Relaxed structures: Fe6CoNi5

Hydrostatic pressure was applied to Fe6CoNi5. The atoms and the lattice relaxed at each pressure.

Fe6CoNi5 (P2/m), at 3 GPa, spin-polarized, relaxed in PBEsol (VASP):
{"group": "P2/m", "cell": {"a": 6.043, "b": 2.458, "c": 8.57, "beta": 90.39}, "sites": [["Co", "1b", 0, 0.5, 0], ["Fe", "2m", 0.0002, 0, 0.2492], ["Fe", "2m", 0.3317, 0, 0.9163], ["Fe", "2m", 0.3333, 0, 0.4161], ["Ni", "1f", 0, 0.5, 0.5], ["Ni", "2n", 0.3328, 0.5, 0.6657], ["Ni", "2n", 0.3353, 0.5, 0.1669]]}

Fe6CoNi5 (P2/m), at 6 GPa, spin-polarized, relaxed in PBEsol (VASP):
{"group": "P2/m", "cell": {"a": 6.014, "b": 2.446, "c": 8.537, "beta": 90.52}, "sites": [["Co", "1b", 0, 0.5, 0], ["Fe", "2m", 0.0001, 0, 0.2491], ["Fe", "2m", 0.3317, 0, 0.9164], ["Fe", "2m", 0.3333, 0, 0.4161], ["Ni", "1f", 0, 0.5, 0.5], ["Ni", "2n", 0.3329, 0.5, 0.6657], ["Ni", "2n", 0.3352, 0.5, 0.1669]]}

Fe6CoNi5 (P2/m), at 9 GPa, spin-polarized, relaxed in PBEsol (VASP):
{"group": "P2/m", "cell": {"a": 5.988, "b": 2.434, "c": 8.507, "beta": 90.65}, "sites": [["Co", "1b", 0, 0.5, 0], ["Fe", "2m", 0.0001, 0, 0.2491], ["Fe", "2m", 0.3316, 0, 0.9165], ["Fe", "2m", 0.3333, 0, 0.4162], ["Ni", "1f", 0, 0.5, 0.5], ["Ni", "2n", 0.3329, 0.5, 0.6658], ["Ni", "2n", 0.3352, 0.5, 0.1669]]}
